Relaxed structures: Mg2V3O8

Films of Mg2V3O8 with (100) faces were cut to different thicknesses. Each has the bulk's composition, and bare surfaces. Indices refer to the conventional cell of the ordered crystal (C2/m). The in-plane lattice was held at the bulk's, and all atoms relaxed.

The (100) surface of Mg2V3O8 (C2/m), 4.9 Å film, spin-polarized, relaxed in r2SCAN:
13
Lattice="5.7258 0 0 0 4.7791 0 0 0 17.5718" pbc="T T F"
Mg 0 2.807 7.086
O 0 1.009 7.616
O 1.543 3.65 7.71
O 4.182 3.65 7.71
O 2.863 1.207 7.784
V 1.397 0.414 8.786
V 4.329 0.414 8.786
V 2.863 2.804 8.786
O 2.863 4.4 9.788
O 1.543 1.957 9.861
O 4.182 1.957 9.861
O 0 4.598 9.956
Mg 0 2.801 10.486

The (100) surface of Mg2V3O8 (C2/m), 4.9 Å film, spin-polarized, relaxed in PBEsol:
13
Lattice="5.6839 0 0 0 4.7608 0 0 0 17.5718" pbc="T T F"
Mg 0 2.81 7.052
O 0 1.019 7.603
O 1.534 3.633 7.708
O 4.15 3.633 7.708
O 2.842 1.2 7.76
V 1.381 0.413 8.786
V 4.303 0.413 8.786
V 2.842 2.793 8.786
O 2.842 4.386 9.812
O 1.534 1.952 9.863
O 4.15 1.952 9.863
O 0 4.567 9.969
Mg 0 2.776 10.52

The (100) surface of Mg2V3O8 (C2/m), 4.9 Å film, spin-polarized, relaxed in HSE06:
13
Lattice="5.7029 0 0 0 4.7663 0 0 0 17.5718" pbc="T T F"
Mg 0 2.8 7.106
O 0 1.006 7.632
O 1.539 3.653 7.723
O 4.163 3.653 7.723
O 2.851 1.214 7.784
V 1.399 0.413 8.786
V 4.304 0.413 8.786
V 2.851 2.796 8.786
O 1.539 1.94 9.849
O 4.163 1.94 9.849
O 2.851 4.379 9.788
O 0 4.587 9.939
Mg 0 2.793 10.466

The (100) surface of Mg2V3O8 (C2/m), 9.8 Å film, spin-polarized, relaxed in r2SCAN:
26
Lattice="5.7258 0 0 0 4.7791 0 0 0 22.455" pbc="T T F"
Mg 0 2.725 7.12
O 0 0.911 7.541
O 1.585 3.54 7.671
O 4.141 3.54 7.671
O 2.863 1.116 7.887
V 1.347 0.243 8.721
V 4.379 0.243 8.721
V 2.863 2.754 8.914
O 0 4.353 9.831
O 1.512 1.894 9.87
O 4.214 1.894 9.87
O 2.863 4.35 9.914
Mg 0 2.658 11.019
Mg 2.863 0.974 11.436
O 0 4.061 12.541
O 1.351 1.738 12.585
O 4.375 1.738 12.585
O 2.863 4.058 12.624
V 0 0.878 13.541
V 1.516 3.39 13.734
V 4.21 3.39 13.734
O 0 2.516 14.568
O 1.278 0.092 14.784
O 4.448 0.092 14.784
O 2.863 2.721 14.914
Mg 2.863 0.907 15.335

The (100) surface of Mg2V3O8 (C2/m), 9.8 Å film, spin-polarized, relaxed in PBEsol:
26
Lattice="5.6839 0 0 0 4.7608 0 0 0 22.455" pbc="T T F"
Mg 0 2.696 7.122
O 0 0.882 7.551
O 1.583 3.525 7.656
O 4.101 3.525 7.656
O 2.842 1.098 7.88
V 1.338 0.227 8.738
V 4.346 0.227 8.738
V 2.842 2.739 8.885
O 0 4.301 9.836
O 1.494 1.859 9.861
O 4.19 1.859 9.861
O 2.842 4.32 9.921
Mg 0 2.623 11.036
Mg 2.842 0.995 11.419
O 0 4.059 12.534
O 1.348 1.759 12.594
O 4.336 1.759 12.594
O 2.842 4.078 12.619
V 0 0.879 13.57
V 1.504 3.391 13.717
V 4.18 3.391 13.717
O 0 2.52 14.575
O 1.259 0.094 14.799
O 4.425 0.094 14.799
O 2.842 2.737 14.904
Mg 2.842 0.922 15.333

The (100) surface of Mg2V3O8 (C2/m), 14.6 Å film, spin-polarized, relaxed in r2SCAN:
39
Lattice="5.7258 0 0 0 4.7791 0 0 0 27.3381" pbc="T T F"
Mg 0 2.724 7.12
O 0 0.913 7.545
O 1.583 3.545 7.667
O 4.143 3.545 7.667
O 2.863 1.117 7.883
V 1.345 0.245 8.726
V 4.38 0.245 8.726
V 2.863 2.757 8.9
O 0 4.361 9.849
O 1.511 1.898 9.861
O 4.215 1.898 9.861
O 2.863 4.351 9.909
Mg 0 2.676 11.044
Mg 2.863 0.992 11.407
O 1.325 1.799 12.534
O 4.401 1.799 12.534
O 2.863 4.098 12.579
O 0 4.096 12.653
V 0 0.828 13.669
V 1.672 3.218 13.669
V 4.053 3.218 13.669
O 0 2.34 14.685
O 2.863 2.338 14.759
O 1.325 4.636 14.804
O 4.401 4.636 14.804
Mg 2.863 0.665 15.931
Mg 0 3.759 16.294
O 2.863 2.085 17.429
O 0 2.075 17.489
O 1.511 4.537 17.478
O 4.215 4.537 17.478
V 2.863 3.679 18.438
V 1.345 1.412 18.612
V 4.38 1.412 18.612
O 2.863 0.54 19.455
O 1.583 2.891 19.671
O 4.143 2.891 19.671
O 0 0.744 19.793
Mg 0 3.711 20.219

The (100) surface of Mg2V3O8 (C2/m), 14.6 Å film, spin-polarized, relaxed in PBEsol:
39
Lattice="5.6839 0 0 0 4.7608 0 0 0 27.3381" pbc="T T F"
Mg 0 2.688 7.121
O 0 0.873 7.551
O 1.581 3.52 7.655
O 4.103 3.52 7.655
O 2.842 1.09 7.877
V 1.336 0.221 8.739
V 4.348 0.221 8.739
V 2.842 2.729 8.878
O 1.492 1.856 9.853
O 4.192 1.856 9.853
O 0 4.306 9.854
O 2.842 4.312 9.913
Mg 0 2.634 11.055
Mg 2.842 0.973 11.404
O 1.309 1.759 12.541
O 4.375 1.759 12.541
O 2.842 4.066 12.573
O 0 4.05 12.656
V 0 0.825 13.669
V 1.643 3.206 13.669
V 4.04 3.206 13.669
O 0 2.361 14.682
O 2.842 2.345 14.765
O 1.309 4.652 14.797
O 4.375 4.652 14.797
Mg 2.842 0.677 15.934
Mg 0 3.777 16.283
O 2.842 2.099 17.426
O 0 2.105 17.484
O 1.492 4.555 17.485
O 4.192 4.555 17.485
V 2.842 3.682 18.46
V 1.336 1.429 18.599
V 4.348 1.429 18.599
O 2.842 0.56 19.461
O 1.581 2.891 19.683
O 4.103 2.891 19.683
O 0 0.777 19.788
Mg 0 3.723 20.217
